NbWMoC3 (P-6)

This crystal was built from NbWMoP3 (P-6; itself made from MoP by substitution) by replacing P by C.

PBEsol: plane-wave DFT, gave the structure
PET-MAD-S 1.6: machine-learned potential, relaxed for itself

Computing times, on virtual CPUs of a shared Intel Xeon (Granite Rapids) server
Method | k-points | One run
PBEsol | 10×10×14 | 67 s on 1 CPU
PET-MAD-S 1.6 | n/a | under 1 s on 1 CPU
One run is the wall time to compute the 6-atom cell from scratch, at fixed geometry with those k-points, plus any analysis of its bands, orbitals and charges, which differs between methods.

The formation energy's elemental references include diamond-cubic C. The plasma energy is the unscreened one, from the bands' slopes on the Fermi surface, which was sampled on a fine grid of its own, and not on the k-mesh. It is not the plasmon's energy, which is shifted by transitions between bands. Among metals that have been measured, Drude fits to optical data mostly come within 10% of such values for simple and noble metals. They are up to about 40% lower for transition metals and their compounds, and lower still for strongly correlated ones. The mean over directions is a root mean square. Spin-orbit coupling can matter with W: in tests on metals with 5d elements, it lowered the plasma energy by 5% typically and 17% at most. The resistivity is only the part that phonons cause in a perfect, ordered crystal, by the Boltzmann equation with harmonic phonons and no thermal expansion. In tests, half of 39 compounds measured 1.2 to 2 times PBEsol's, in part from their defects. A third measured more, carbides often several times as much, and a few somewhat less. Spin-orbit coupling is left out, and can matter with W: in tests with Ta, W, Re, Ir and Pt, leaving it out put the resistivity 4 to 36% low. The mean over directions is the inverse of the mean conductivity, and is near a polycrystal's value.

{"space_group": "P-6 (No. 174)", "abc_angstrom": [5.087, 5.087, 2.83], "angles": [90, 90, 120], "sites": [["C", "3k", 0.3318, 0.3233, 0.5], ["Nb", "1c", 0.3333, 0.6667, 0], ["Mo", "1e", 0.6667, 0.3333, 0], ["W", "1a", 0, 0, 0]]}

Method | Formation energy (eV/atom) | Volume per atom (Å³) | Resistivity from phonons at 300 K (mean over directions), in μΩ cm | Drude plasma energy (mean over directions), in eV
PBEsol | −0.217 | 10.57 | 15.4 | 4.62
PET-MAD-S 1.6 | −0.274 | 10.89 | n/a | n/a

It has no band gap in PBEsol, and the states at the Fermi level are mainly Nb d, Mo d and W d.

At 0 K, PBEsol finds no imaginary vibration in a supercell of 72 atoms.